Relaxed structures: MgZn2O3

Films of MgZn2O3 with (010) faces were cut to different thicknesses. Each has the bulk's composition, and bare surfaces. Indices refer to the conventional cell of the ordered crystal (Imm2). On the cubic axes of the simpler crystal in which Mg and Zn aren't told apart, (010) is of the type {110}. The in-plane lattice was held at the bulk's, and all atoms relaxed.

The (010) surface of MgZn2O3 (Imm2), 4.8 Å film, relaxed in PBEsol (VASP):
6
Lattice="4.5358 0 0 0 3.2387 0 0 0 16.2249" pbc="T T F"
O 1.04 1.619 6.524
Zn 0.158 0 6.701
O 3.306 0 8.112
Mg 2.235 1.619 8.112
Zn 0.158 0 9.524
O 1.04 1.619 9.701

The (010) surface of MgZn2O3 (Imm2), 9.7 Å film, relaxed in PBEsol (VASP):
12
Lattice="4.5358 0 0 0 3.2387 0 0 0 21.0629" pbc="T T F"
O 1.061 1.619 6.526
Zn 0.185 0 6.733
O 3.345 0 8.12
Mg 2.263 1.619 8.075
Zn 4.505 0 9.743
O 1.114 1.619 9.705
Zn 2.238 1.619 11.32
O 3.381 0 11.358
O 1.077 1.619 12.943
Mg 4.531 0 12.988
Zn 2.453 1.619 14.33
O 3.329 0 14.537

The (010) surface of MgZn2O3 (Imm2), 14.5 Å film, relaxed in PBEsol (VASP):
18
Lattice="4.5358 0 0 0 3.2387 0 0 0 25.9009" pbc="T T F"
O 1.071 1.619 6.525
Zn 0.195 0 6.73
O 3.353 0 8.116
Mg 2.271 1.619 8.076
Zn 4.516 0 9.735
O 1.123 1.619 9.706
O 3.386 0 11.348
Zn 2.243 1.619 11.332
Mg 4.533 0 12.95
O 1.106 1.619 12.95
O 3.386 0 14.553
Zn 2.243 1.619 14.569
Zn 4.516 0 16.166
O 1.123 1.619 16.195
O 3.353 0 17.785
Mg 2.271 1.619 17.825
Zn 0.195 0 19.171
O 1.071 1.619 19.376

The (010) surface of MgZn2O3 (Imm2), 19.4 Å film, relaxed in PBEsol (VASP):
24
Lattice="4.5358 0 0 0 3.2387 0 0 0 30.7389" pbc="T T F"
O 1.076 1.619 6.523
Zn 0.199 0 6.728
O 3.358 0 8.114
Mg 2.277 1.619 8.074
Zn 4.521 0 9.733
O 1.128 1.619 9.704
O 3.391 0 11.347
Zn 2.247 1.619 11.329
O 1.11 1.619 12.947
Mg 0.001 0 12.951
O 3.39 0 14.554
Zn 2.248 1.619 14.561
Zn 4.516 0 16.178
O 1.122 1.619 16.185
O 3.377 0 17.792
Mg 2.269 1.619 17.788
Zn 4.515 0 19.41
O 1.123 1.619 19.392
O 3.396 0 21.035
Zn 2.254 1.619 21.006
O 1.091 1.619 22.625
Mg 0.009 0 22.665
Zn 2.467 1.619 24.011
O 3.344 0 24.216
